Crystal record: Al4In2PAs5 (Pm)

Al4In2PAs5 was derived from In6PAs5 (Pm; itself made from InAs by substitution) by replacing 66.7% of the In by Al in an ordered pattern.

r2SCAN: meta-GGA DFT (VASP), gave the structure
HSEsol: hybrid DFT (VASP), at the r2SCAN geometry
PBEsol: plane-wave DFT (VASP), relaxed for itself

Computing times, on virtual CPUs of a shared server
Method | k-points | One run
r2SCAN (VASP) | 4×6×3 | not given
r2SCAN (GPAW) | 4×6×3 | 3.4 min on 6 CPUs
PBEsol (VASP) | 4×6×3 | not given
SCAN (GPAW) | 4×6×3 | 3.5 min on 6 CPUs
HSEsol (VASP) | 2×4×2 | not given
One run is the wall time to compute the 12-atom cell from scratch, at fixed geometry with those k-points, plus any analysis of its bands, orbitals and charges, which differs between methods.

The formation energy's elemental references include orthorhombic P.

The crystal is monoclinic (Pm). Its primitive cell in extended XYZ format, in Å:
12
Lattice="-0.008 7.0808 0 0 0 4.091 10.0008 -0.011 0" pbc="T T T"
P 9.885 3.647 2.045
As 0.108 6.97 0
As 3.405 2.364 0
As 6.62 4.607 0
As 3.356 5.873 2.045
As 6.604 1.288 2.045
In 0.785 2.423 0
In 7.498 7.053 0
Al 4.174 4.706 0
Al 0.864 5.834 2.045
Al 4.149 1.176 2.045
Al 7.5 3.564 2.045

At 0 K, the machine-learned potential PET-MAD-S 1.6 finds no imaginary vibration in a supercell of 24 atoms. Its r2SCAN energy of mixing from In6PAs5 and Al6PAs5 in the Pm structure is +14 meV/atom.

Property | r2SCAN | HSEsol | PBEsol
Band gap (eV) | 1.65 | 1.89 | 1.13
Formation energy (eV/atom) | −0.546 | n/a | −0.355
Volume per atom (Å³) | 24.14 | n/a | 24.09
Harmonic-mean electron mass (m_e) | 0.318 | n/a | 0.098
Harmonic-mean hole mass (m_e) | 0.25 | n/a | 0.19

In r2SCAN the gap is indirect; the valence edge is mainly As p. The tight-binding model GFN1-xTB has no result, as it failed a test of convergence.